Crystal record: Cs2Cd2Br3Cl3 (R-3m)

Cs2Cd2Br3Cl3 was built from CsCdCl3 (Pm-3m) by making a 1 + 1 superlattice of Cl and Br (111) planes.

How was it computed?
The geometry is from r2SCAN (VASP, 450 eV cutoff) under symmetry constraints. Single-point runs followed with the hybrid HSE06@PBE (GPAW). Values from PBEsol (VASP) follow a separate relaxation.

Computing times, on virtual CPUs of a shared Intel Xeon server
Method | k-points | One run
r2SCAN (VASP) | 5×5×5 | not given
r2SCAN (GPAW) | 5×5×5 | 13 min on 8 CPUs
PBEsol (VASP) | 5×5×5 | not given
TPSS (Quantum ESPRESSO) | 5×5×5 | not given
HSE06@PBE (GPAW) | 3×3×3 | 2.7 min on 4 CPUs
One run is the wall time to compute the 10-atom cell from scratch, at fixed geometry with those k-points, plus any analysis of its bands, orbitals and charges, which differs between methods.

The formation energy's elemental references include the Br2 molecule.

Where are the atoms?
The crystal is trigonal (R-3m). Its primitive cell in extended XYZ format, in Å:
10
Lattice="3.8231 -6.6217 0 -3.8231 -6.6217 0 3.8231 2.2072 -6.2358" pbc="T T T"
Br -1.912 -3.311 0
Br 1.912 -3.311 0
Br 0 -6.622 0
Cl 1.912 -5.518 -3.118
Cl 1.912 1.104 -3.118
Cl 0 -2.207 -3.118
Cd 3.823 -6.622 -4.569
Cd 0 -4.415 -1.667
Cs 0 0 0
Cs 3.823 -2.207 -3.118

Cd has 3 Br at 2.77 and 3 Cl at 2.64 Å.

What does the calculation predict?
Property | r2SCAN | HSE06@PBE | PBEsol
Band gap (eV) | 1.67 | 2.13 | 0.97
Formation energy (eV/atom) | −1.670 | n/a | −1.445
Volume per atom (Å³) | 31.57 | n/a | 30.61
Bulk modulus (GPa) | n/a | n/a | 32
Harmonic-mean electron mass (m_e) | 0.224 | n/a | 0.182
Harmonic-mean hole mass (m_e) | 0.72 | n/a | 0.54

In r2SCAN the gap is direct in this ordered cell; the valence edge is mainly Br p; the conduction edge is mainly Cd s.

What is known of its stability?
At 0 K, PBEsol finds a vibration that is very soft or unstable.